Crystal record: ScPdP (P-62m)

The starting structure is a calculated one from the Alexandria database (agm002178996).

Structure relaxed by r2SCAN in our DFT code. Relaxed separately: PBEsol (our DFT code) and the machine-learned potential PET-OMAD-S.

Computing times, on virtual CPUs of a shared AMD EPYC server
Method | k-points | One run
r2SCAN (our DFT code) | 6×6×9 | 70 s on 1 CPU
r2SCAN (VASP) | 6×6×9 | not given
PBEsol (our DFT code) | 6×6×9 | 41 s on 1 CPU
r2SCAN-L (VASP) | 6×6×9 | not given
r2SCAN+SOC (our DFT code) | 6×6×9 | 2.6 min on 1 CPU
HISS (our DFT code) | 6×6×9 | 82 s on 8 CPUs
HSE06 (our DFT code) | 6×6×9 | 72 s on 8 CPUs
PET-OMAD-S | n/a | under 1 s on 1 CPU
PBEsol+DMFT (w2dynamics) | 10×6×6 | not given
One run is the wall time to compute the 9-atom cell from scratch, at fixed geometry with those k-points, plus any analysis of its bands, orbitals and charges, which differs between methods. DMFT's k-points and times are for primitive cells, which can have fewer atoms, and one run covers its bands and all the iterations of its loop.

The formation energy's elemental references include orthorhombic P. The density of states is a broadened average over interpolated bands, and can be 20% or more from the value at the Fermi level itself.

The crystal is hexagonal (P-62m). Its primitive cell in fractional coordinates:
a, b, c = 6.602, 6.602, 3.777 Å; α, β, γ = 90°, 90°, 120°
P 0 0 0
P 0.3333 0.6667 0.5
P 0.6667 0.3333 0.5
Sc 0.4042 0 0
Sc 0.5958 0.5958 0
Sc 0 0.4042 0
Pd 0.7351 0 0.5
Pd 0.2649 0.2649 0.5
Pd 0 0.7351 0.5

Property | Method and value
Formation energy (eV/atom) | r2SCAN gives −1.335, PBEsol gives −1.317, PET-OMAD-S gives −1.301
Volume per atom (Å³) | r2SCAN gives 15.84, PBEsol gives 15.38, PET-OMAD-S gives 15.44
Bulk modulus (GPa) | PBEsol gives 152, PET-OMAD-S gives 136
Density of states at E_F (states/eV per atom) | r2SCAN gives 0.14, PBEsol gives 0.21
Shear modulus (GPa) | PBEsol gives 76, PET-OMAD-S gives 70
Debye temperature from elasticity (K) | PBEsol gives 454, PET-OMAD-S gives 436
Highest phonon at Γ (cm⁻¹) | PBEsol gives 340, PET-OMAD-S gives 337

It has no band gap in r2SCAN. It has none in HISS or HSE06 either. Dynamical mean-field theory (PBEsol+DMFT in w2dynamics; U = 5.1 eV and J = 0.7 eV on Pd d; a static U of 2 eV on P p) describes the paramagnet at 600 K. Such results depend on U and J, and some true Mott insulators stay metals. The paramagnet is a Fermi liquid. It has a mass enhancement of 1.0 and no large unscreened d moment.

At 0 K, PBEsol finds no imaginary vibration at the zone centre.